W2MoS5Te (Cm)

The starting structure is that of WS2 (R3m), with 1/6 of the S replaced by Te and 1/3 of the W replaced by Mo in one ordered arrangement.

VASP relaxed the cell in PBE+D3(BJ), with PBE PAW potentials (S, Mo_sv, Te, W_sv), a 450 eV cutoff, Gaussian smearing of 0.02 eV. That geometry also served for GLLB-SC (GPAW). A copy was also relaxed with the machine-learned potential PET-OMAD-S+D3(BJ).

Computing times, on virtual CPUs of a shared server
Method | k-points | One run
PBE+D3(BJ) (VASP) | 8×8×8 | not given
GLLB-SC (GPAW) | 8×8×8 | 10 min on 4 CPUs
PET-OMAD-S+D3(BJ) | n/a | under 1 s on 1 CPU
One run is the wall time to compute the 9-atom cell from scratch, at fixed geometry with those k-points, plus any analysis of its bands, orbitals and charges, which differs between methods.

Spin-orbit coupling is left out of the properties listed below, though the crystal holds Te and W. The formation energy's elemental references include the S8 molecule.

The crystal is monoclinic, Cm (No. 8), with a = 12.678 Å, b = 3.215 Å, c = 9.755 Å, β = 122.5°. Its sites are S 2a (0.7773, 0, 0.796), 2a (0.0050, 0, 0.752), 2a (0.1172, 0, 0.474), 2a (0.3378, 0, 0.420), 2a (0.6625, 0, 0.085); Mo 2a (0.3385, 0, 0.667); Te 2a (0.4175, 0, 0.143); W 2a (0.6719, 0, 0.338), 2a (0.9975, 0, 0.993).

At 0 K, PET-OMAD-S+D3(BJ) finds no imaginary vibration in a supercell of 72 atoms.

Band gap (eV): PBE+D3(BJ) gives 0.84, GLLB-SC gives 1.31
Formation energy (eV/atom): PBE+D3(BJ) gives −0.804, PET-OMAD-S+D3(BJ) gives −0.870
Volume per atom (Å³): PBE+D3(BJ) gives 18.64, PET-OMAD-S+D3(BJ) gives 17.64
Bulk modulus (GPa): PET-OMAD-S+D3(BJ) gives 75
Harmonic-mean hole mass (m_e): PBE+D3(BJ) gives 0.82, GLLB-SC gives 0.83

In PBE+D3(BJ) the gap is indirect; the valence edge is mainly W d, Mo d and S p; the conduction edge is mainly W d and Mo d.